Relaxed structures: InGaSbAs

In InGaSbAs, every As atom was replaced by N or P. Each began in the structure of InGaSbAs, and the atoms and the lattice relaxed within its symmetry.

InGaSbAs (P4/nmm), relaxed in GAM (VASP):
{"group": "P4/nmm", "origin": 2, "cell": {"a": 5.877, "c": 6.539}, "sites": [["As", "2c", 0.25, 0.25, 0.1382], ["Ga", "2b", 0.25, 0.75, 0.5], ["In", "2a", 0.25, 0.75, 0], ["Sb", "2c", 0.25, 0.25, 0.5384]]}

InGaSbN (P4/nmm), unstable to distortion according to a learned potential, relaxed in PBEsol (our DFT code):
{"group": "P4/nmm", "origin": 2, "cell": {"a": 5.018, "c": 6.356}, "sites": [["Ga", "2b", 0.25, 0.75, 0.5], ["In", "2a", 0.25, 0.75, 0], ["N", "2c", 0.25, 0.25, 0.9799], ["Sb", "2c", 0.25, 0.25, 0.6534]]}

InGaSbN (P4/nmm), unstable to distortion according to a learned potential, relaxed in GAM (VASP):
{"group": "P4/nmm", "origin": 2, "cell": {"a": 5.149, "c": 7.018}, "sites": [["Ga", "2b", 0.25, 0.75, 0.5], ["In", "2a", 0.25, 0.75, 0], ["N", "2c", 0.25, 0.25, 0.9522], ["Sb", "2c", 0.25, 0.25, 0.6599]]}

InGaSbN (P4/nmm), unstable to distortion according to a learned potential, relaxed in r2SCAN+SOC (our DFT code):
{"group": "P4/nmm", "origin": 2, "cell": {"a": 5.034, "c": 6.381}, "sites": [["Ga", "2b", 0.25, 0.75, 0.5], ["In", "2a", 0.25, 0.75, 0], ["N", "2c", 0.25, 0.25, 0.9767], ["Sb", "2c", 0.25, 0.25, 0.6519]]}

InGaSbN (P4/nmm), unstable to distortion according to a learned potential, relaxed in HISS (our DFT code):
{"group": "P4/nmm", "origin": 2, "cell": {"a": 4.969, "c": 6.491}, "sites": [["Ga", "2b", 0.25, 0.75, 0.5], ["In", "2a", 0.25, 0.75, 0], ["N", "2c", 0.25, 0.25, 0.9669], ["Sb", "2c", 0.25, 0.25, 0.6529]]}

InGaSbN (P4/nmm), unstable to distortion according to a learned potential, relaxed in HSE06 (our DFT code):
{"group": "P4/nmm", "origin": 2, "cell": {"a": 5.003, "c": 6.555}, "sites": [["Ga", "2b", 0.25, 0.75, 0.5], ["In", "2a", 0.25, 0.75, 0], ["N", "2c", 0.25, 0.25, 0.9679], ["Sb", "2c", 0.25, 0.25, 0.654]]}

InGaSbP (P4/nmm), relaxed in r2SCAN (our DFT code):
{"group": "P4/nmm", "origin": 2, "cell": {"a": 5.609, "c": 5.819}, "sites": [["Ga", "2b", 0.25, 0.75, 0.5], ["In", "2a", 0.25, 0.75, 0], ["P", "2c", 0.25, 0.25, 0.1022], ["Sb", "2c", 0.25, 0.25, 0.5387]]}

InGaSbP (P4/nmm), relaxed in PBEsol (our DFT code):
{"group": "P4/nmm", "origin": 2, "cell": {"a": 5.529, "c": 5.735}, "sites": [["Ga", "2b", 0.25, 0.75, 0.5], ["In", "2a", 0.25, 0.75, 0], ["P", "2c", 0.25, 0.25, 0.1148], ["Sb", "2c", 0.25, 0.25, 0.5669]]}

InGaSbP (P4/nmm), relaxed in GAM (VASP):
{"group": "P4/nmm", "origin": 2, "cell": {"a": 5.831, "c": 6.313}, "sites": [["Ga", "2b", 0.25, 0.75, 0.5], ["In", "2a", 0.25, 0.75, 0], ["P", "2c", 0.25, 0.25, 0.1187], ["Sb", "2c", 0.25, 0.25, 0.5062]]}

InGaSbP (P4/nmm), relaxed in r2SCAN+SOC (our DFT code):
{"group": "P4/nmm", "origin": 2, "cell": {"a": 5.61, "c": 5.815}, "sites": [["Ga", "2b", 0.25, 0.75, 0.5], ["In", "2a", 0.25, 0.75, 0], ["P", "2c", 0.25, 0.25, 0.101], ["Sb", "2c", 0.25, 0.25, 0.538]]}

InGaSbP (P4/nmm), relaxed in HISS (our DFT code):
{"group": "P4/nmm", "origin": 2, "cell": {"a": 5.522, "c": 5.931}, "sites": [["Ga", "2b", 0.25, 0.75, 0.5], ["In", "2a", 0.25, 0.75, 0], ["P", "2c", 0.25, 0.25, 0.1162], ["Sb", "2c", 0.25, 0.25, 0.5449]]}

InGaSbP (P4/nmm), relaxed in HSE06 (our DFT code):
{"group": "P4/nmm", "origin": 2, "cell": {"a": 5.541, "c": 5.931}, "sites": [["Ga", "2b", 0.25, 0.75, 0.5], ["In", "2a", 0.25, 0.75, 0], ["P", "2c", 0.25, 0.25, 0.1222], ["Sb", "2c", 0.25, 0.25, 0.5563]]}

InGaSbP (P4/nmm), held on the lattice of InGaSbAs, relaxed in r2SCAN (our DFT code):
{"group": "P4/nmm", "origin": 2, "cell": {"a": 5.658, "c": 5.975}, "sites": [["Ga", "2b", 0.25, 0.75, 0.5], ["In", "2a", 0.25, 0.75, 0], ["P", "2c", 0.25, 0.25, 0.1086], ["Sb", "2c", 0.25, 0.25, 0.5326]]}

InGaSbP (P4/nmm), held on the lattice of InGaSbAs, relaxed in PBEsol (our DFT code):
{"group": "P4/nmm", "origin": 2, "cell": {"a": 5.528, "c": 5.943}, "sites": [["Ga", "2b", 0.25, 0.75, 0.5], ["In", "2a", 0.25, 0.75, 0], ["P", "2c", 0.25, 0.25, 0.1263], ["Sb", "2c", 0.25, 0.25, 0.5636]]}

InGaSbP (P4/nmm), held on the lattice of InGaSbAs, relaxed in GAM (VASP):
{"group": "P4/nmm", "origin": 2, "cell": {"a": 5.877, "c": 6.538}, "sites": [["Ga", "2b", 0.25, 0.75, 0.5], ["In", "2a", 0.25, 0.75, 0], ["P", "2c", 0.25, 0.25, 0.1204], ["Sb", "2c", 0.25, 0.25, 0.4933]]}

InGaSbP (P4/nmm), held on the lattice of InGaSbAs, relaxed in r2SCAN+SOC (our DFT code):
{"group": "P4/nmm", "origin": 2, "cell": {"a": 5.664, "c": 5.962}, "sites": [["Ga", "2b", 0.25, 0.75, 0.5], ["In", "2a", 0.25, 0.75, 0], ["P", "2c", 0.25, 0.25, 0.1065], ["Sb", "2c", 0.25, 0.25, 0.5316]]}

InGaSbP (P4/nmm), held on the lattice of InGaSbAs, relaxed in HISS (our DFT code):
{"group": "P4/nmm", "origin": 2, "cell": {"a": 5.559, "c": 6.099}, "sites": [["Ga", "2b", 0.25, 0.75, 0.5], ["In", "2a", 0.25, 0.75, 0], ["P", "2c", 0.25, 0.25, 0.1102], ["Sb", "2c", 0.25, 0.25, 0.5231]]}

InGaSbP (P4/nmm), held on the lattice of InGaSbAs, relaxed in HSE06 (our DFT code):
{"group": "P4/nmm", "origin": 2, "cell": {"a": 5.54, "c": 6.059}, "sites": [["Ga", "2b", 0.25, 0.75, 0.5], ["In", "2a", 0.25, 0.75, 0], ["P", "2c", 0.25, 0.25, 0.1263], ["Sb", "2c", 0.25, 0.25, 0.5512]]}
